Relaxed structures: CsTlTiF6

A uniaxial stress strained CsTlTiF6 along [11-20]. Positive strain is tensile. Indices refer to the conventional cell of the ordered crystal (P3m1). The atoms and the rest of the lattice relaxed, so that the only stress is the imposed one.

CsTlTiF6 (P3m1), relaxed in PBEsol (GPAW):
{"group": "P3m1", "cell": {"a": 6.018, "c": 5.111}, "sites": [["Cs", "1c", "2/3", "1/3", 0.3214], ["F", "3d", 0.1502, 0.3003, 0.1906], ["F", "3d", 0.2982, 0.1491, 0.779], ["Ti", "1a", 0, 0, 0.9854], ["Tl", "1b", "1/3", "2/3", 0.7845]]}

CsTlTiF6 (P3m1), -1% uniaxial strain along [11-20], relaxed in PBEsol (GPAW):
{"group": "Cm", "cell": {"a": 10.468, "b": 5.957, "c": 5.143, "beta": 90.23}, "sites": [["Cs", "2a", 0.3321, 0, 0.3235], ["F", "2a", 0.1491, 0, 0.7819], ["F", "2a", 0.3503, 0.5, 0.1868], ["F", "4b", 0.0747, 0.2272, 0.1904], ["F", "4b", 0.4268, 0.274, 0.7786], ["Ti", "2a", 0.0001, 0, 0.9852], ["Tl", "2a", 0.1656, 0.5, 0.7848]]}

CsTlTiF6 (P3m1), -2% uniaxial strain along [11-20], relaxed in PBEsol (GPAW):
{"group": "Cm", "cell": {"a": 10.515, "b": 5.897, "c": 5.162, "beta": 90.48}, "sites": [["Cs", "2a", 0.331, 0, 0.3246], ["F", "2a", 0.1489, 0, 0.7844], ["F", "2a", 0.3508, 0.5, 0.1841], ["F", "4b", 0.0743, 0.2291, 0.191], ["F", "4b", 0.4279, 0.2718, 0.7782], ["Ti", "2a", 0.0001, 0, 0.9855], ["Tl", "2a", 0.1647, 0.5, 0.783]]}

CsTlTiF6 (P3m1), -3% uniaxial strain along [11-20], relaxed in PBEsol (GPAW):
{"group": "Cm", "cell": {"a": 10.559, "b": 5.836, "c": 5.181, "beta": 90.72}, "sites": [["Cs", "2a", 0.33, 0, 0.3259], ["F", "2a", 0.1487, 0, 0.7867], ["F", "2a", 0.3514, 0.5, 0.1816], ["F", "4b", 0.0741, 0.231, 0.1915], ["F", "4b", 0.4288, 0.2697, 0.778], ["Ti", "2a", 0.0002, 0, 0.9859], ["Tl", "2a", 0.164, 0.5, 0.7808]]}

CsTlTiF6 (P3m1), -3% uniaxial strain along [11-20], other dimensions held, relaxed in PBEsol (GPAW):
{"group": "Cm", "cell": {"a": 10.422, "b": 5.836, "c": 5.12, "beta": 90.0}, "sites": [["Cs", "2a", 0.3303, 0, 0.6782], ["F", "2a", 0.1509, 0, 0.2146], ["F", "2a", 0.3488, 0.5, 0.8112], ["F", "4b", 0.0742, 0.2311, 0.8043], ["F", "4b", 0.4283, 0.2699, 0.2208], ["Ti", "2a", 0.0001, 0, 0.0107], ["Tl", "2a", 0.1649, 0.5, 0.2351]]}
